Relaxed structures: IrRh2In3

The outermost plane of In on both faces of a (010) film of IrRh2In3 was replaced by Zn, Ga or Tl. The film has 24 atoms in its cell. They relaxed, at the in-plane lattice that an earlier step gave it.

A (010) film of IrRh2In3, about 13 Å thick ({110} on the underlying cubic axes), relaxed in PBEsol:
24
Lattice="6.7915 0 0 0 4.3868 0 0 0 23.9697" pbc="T T F"
In 1.714 2.193 6.285
In 5.077 2.193 6.285
Rh 0 0 6.628
Ir 3.396 0 6.635
In 1.687 0 8.697
In 5.104 0 8.697
Rh 0 2.193 8.691
Rh 3.396 2.193 8.746
Rh 0 0 10.89
Ir 3.396 0 10.902
In 1.674 2.193 10.872
In 5.117 2.193 10.872
In 1.674 0 13.098
In 5.117 0 13.098
Rh 0 2.193 13.079
Ir 3.396 2.193 13.068
Rh 3.396 0 15.224
Rh 0 0 15.279
In 1.687 2.193 15.273
In 5.104 2.193 15.273
Rh 0 2.193 17.342
Ir 3.396 2.193 17.335
In 1.714 0 17.684
In 5.077 0 17.684

A (010) film of IrRh2In3, about 13 Å thick ({110} on the underlying cubic axes), relaxed in r2SCAN:
24
Lattice="6.7915 0 0 0 4.3868 0 0 0 23.9697" pbc="T T F"
In 1.715 2.193 6.217
In 5.076 2.193 6.217
Rh 0 0 6.57
Ir 3.396 0 6.579
In 1.687 0 8.658
In 5.104 0 8.658
Rh 0 2.193 8.666
Rh 3.396 2.193 8.72
Rh 0 0 10.878
Ir 3.396 0 10.888
In 1.675 2.193 10.864
In 5.116 2.193 10.864
In 1.675 0 13.106
In 5.116 0 13.106
Rh 0 2.193 13.092
Ir 3.396 2.193 13.082
Rh 3.396 0 15.25
Rh 0 0 15.304
In 1.687 2.193 15.312
In 5.104 2.193 15.312
Rh 0 2.193 17.4
Ir 3.396 2.193 17.391
In 1.715 0 17.752
In 5.076 0 17.752

A (010) film of IrRh2In3, about 13 Å thick ({110} on the underlying cubic axes), with Zn for the outermost In, relaxed in PBEsol:
24
Lattice="6.7915 0 0 0 4.3868 0 0 0 24.3994" pbc="T T F"
Zn 1.753 2.193 6.834
Zn 5.039 2.193 6.834
Rh 0 0 6.899
Ir 3.396 0 6.935
In 1.677 0 8.931
In 5.115 0 8.931
Rh 0 2.193 8.87
Rh 3.396 2.193 8.935
Rh 0 0 11.128
Ir 3.396 0 11.128
In 1.677 2.193 11.072
In 5.114 2.193 11.072
In 1.677 0 13.327
In 5.114 0 13.327
Rh 0 2.193 13.272
Ir 3.396 2.193 13.272
Rh 0 0 15.53
Rh 3.396 0 15.465
In 1.677 2.193 15.468
In 5.115 2.193 15.468
Rh 0 2.193 17.5
Ir 3.396 2.193 17.464
Zn 1.753 0 17.566
Zn 5.039 0 17.566

A (010) film of IrRh2In3, about 13 Å thick ({110} on the underlying cubic axes), with Zn for the outermost In, relaxed in r2SCAN:
24
Lattice="6.7915 0 0 0 4.3868 0 0 0 24.3994" pbc="T T F"
Rh 0 0 6.842
Zn 1.758 2.193 6.788
Zn 5.034 2.193 6.788
Ir 3.396 0 6.881
Rh 0 2.193 8.845
In 1.677 0 8.892
In 5.115 0 8.892
Rh 3.396 2.193 8.912
Rh 0 0 11.113
Ir 3.396 0 11.112
In 1.678 2.193 11.066
In 5.113 2.193 11.066
In 1.678 0 13.334
In 5.113 0 13.334
Rh 0 2.193 13.286
Ir 3.396 2.193 13.288
Rh 3.396 0 15.487
In 1.677 2.193 15.508
In 5.115 2.193 15.508
Rh 0 0 15.554
Ir 3.396 2.193 17.519
Zn 1.758 0 17.611
Zn 5.034 0 17.611
Rh 0 2.193 17.558

A (010) film of IrRh2In3, about 13 Å thick ({110} on the underlying cubic axes), with Ga for the outermost In, relaxed in PBEsol:
24
Lattice="6.7915 0 0 0 4.3868 0 0 0 24.3994" pbc="T T F"
Ga 1.769 2.193 6.802
Ga 5.023 2.193 6.802
Rh 0 0 6.868
Ir 3.396 0 6.896
Rh 0 2.193 8.825
In 1.677 0 8.931
In 5.115 0 8.931
Rh 3.396 2.193 8.937
Rh 0 0 11.098
Ir 3.396 0 11.11
In 1.668 2.193 11.087
In 5.124 2.193 11.087
In 1.668 0 13.313
In 5.124 0 13.313
Rh 0 2.193 13.301
Ir 3.396 2.193 13.29
Rh 3.396 0 15.462
In 1.677 2.193 15.469
In 5.115 2.193 15.469
Rh 0 0 15.575
Rh 0 2.193 17.532
Ir 3.396 2.193 17.503
Ga 1.769 0 17.597
Ga 5.023 0 17.597

A (010) film of IrRh2In3, about 13 Å thick ({110} on the underlying cubic axes), with Ga for the outermost In, relaxed in r2SCAN:
24
Lattice="6.7915 0 0 0 4.3868 0 0 0 24.3994" pbc="T T F"
Rh 0 0 6.811
Ir 3.396 0 6.848
Ga 1.777 2.193 6.757
Ga 5.014 2.193 6.757
Rh 0 2.193 8.79
In 1.675 0 8.896
In 5.117 0 8.896
Rh 3.396 2.193 8.91
Rh 0 0 11.085
Ir 3.396 0 11.095
In 1.668 2.193 11.079
In 5.123 2.193 11.079
In 1.668 0 13.32
In 5.123 0 13.32
Rh 0 2.193 13.315
Ir 3.396 2.193 13.305
Rh 3.396 0 15.489
In 1.675 2.193 15.503
In 5.117 2.193 15.503
Rh 0 0 15.61
Ga 1.777 0 17.643
Ga 5.014 0 17.643
Rh 0 2.193 17.589
Ir 3.396 2.193 17.552

A (010) film of IrRh2In3, about 13 Å thick ({110} on the underlying cubic axes), with Tl for the outermost In, relaxed in PBEsol:
24
Lattice="6.7915 0 0 0 4.3868 0 0 0 24.3994" pbc="T T F"
Tl 1.704 2.193 6.343
Tl 5.087 2.193 6.343
Rh 0 0 6.839
Ir 3.396 0 6.848
In 1.689 0 8.904
In 5.103 0 8.904
Rh 0 2.193 8.933
Rh 3.396 2.193 8.973
Rh 0 0 11.107
Ir 3.396 0 11.118
In 1.677 2.193 11.087
In 5.115 2.193 11.087
In 1.677 0 13.312
In 5.115 0 13.312
Rh 0 2.193 13.293
Ir 3.396 2.193 13.281
Rh 3.396 0 15.427
Rh 0 0 15.467
In 1.689 2.193 15.495
In 5.103 2.193 15.495
Rh 0 2.193 17.56
Ir 3.396 2.193 17.551
Tl 1.704 0 18.056
Tl 5.087 0 18.056

A (010) film of IrRh2In3, about 13 Å thick ({110} on the underlying cubic axes), with Tl for the outermost In, relaxed in r2SCAN:
24
Lattice="6.7915 0 0 0 4.3868 0 0 0 24.3994" pbc="T T F"
Tl 1.706 2.193 6.236
Tl 5.085 2.193 6.236
Rh 0 0 6.779
Ir 3.396 0 6.791
In 1.69 0 8.862
In 5.102 0 8.862
Rh 0 2.193 8.913
Rh 3.396 2.193 8.949
Rh 0 0 11.095
Ir 3.396 0 11.106
In 1.678 2.193 11.079
In 5.113 2.193 11.079
In 1.678 0 13.321
In 5.113 0 13.321
Rh 0 2.193 13.305
Ir 3.396 2.193 13.293
Rh 0 0 15.487
Rh 3.396 0 15.451
In 1.69 2.193 15.537
In 5.102 2.193 15.537
Rh 0 2.193 17.621
Ir 3.396 2.193 17.608
Tl 1.706 0 18.163
Tl 5.085 0 18.163
